Relaxed structures: Ta2NbW2Mo4

In Ta2NbW2Mo4, a fraction x of the W atoms was replaced by Co. Every composition used one cell of 9 atoms with 2 of these sites, and the atoms and the lattice relaxed.

Ta2NbW2Mo4 (C2/m), relaxed in PBEsol (VASP):
{"group": "C2/m", "cell": {"a": 13.551, "b": 3.174, "c": 7.1, "beta": 108.51}, "sites": [["Mo", "4i", 0.0577, 0.5, 0.3318], ["Mo", "4i", 0.2202, 0, 0.3336], ["Nb", "2a", 0, 0, 0], ["Ta", "4i", 0.1104, 0, 0.6642], ["W", "4i", 0.1702, 0.5, 0.0037]]}
